Relaxed structures: CdIn2SiO6

Hydrostatic pressure was applied to CdIn2SiO6. The atoms and the lattice relaxed at each pressure.

CdIn2SiO6 (P4/mmm), at 4 GPa, relaxed in PBE (VASP):
{"group": "P4/mmm", "cell": {"a": 3.907, "c": 7.797}, "sites": [["Cd", "1a", 0, 0, 0], ["In", "2h", 0.5, 0.5, 0.2623], ["O", "2e", 0, 0.5, 0.5], ["O", "2f", 0, 0.5, 0], ["O", "2g", 0, 0, 0.2869], ["Si", "1b", 0, 0, 0.5]]}

CdIn2SiO6 (P4/mmm), at 8 GPa, relaxed in PBE (VASP):
{"group": "P4/mmm", "cell": {"a": 3.874, "c": 7.734}, "sites": [["Cd", "1a", 0, 0, 0], ["In", "2h", 0.5, 0.5, 0.2612], ["O", "2e", 0, 0.5, 0.5], ["O", "2f", 0, 0.5, 0], ["O", "2g", 0, 0, 0.2857], ["Si", "1b", 0, 0, 0.5]]}

CdIn2SiO6 (P4/mmm), at 16 GPa, relaxed in PBE (VASP) (doubtful):
{"group": "P4/mmm", "cell": {"a": 3.818, "c": 7.629}, "sites": [["Cd", "1a", 0, 0, 0], ["In", "2h", 0.5, 0.5, 0.2598], ["O", "2e", 0, 0.5, 0.5], ["O", "2f", 0, 0.5, 0], ["O", "2g", 0, 0, 0.2839], ["Si", "1b", 0, 0, 0.5]]}
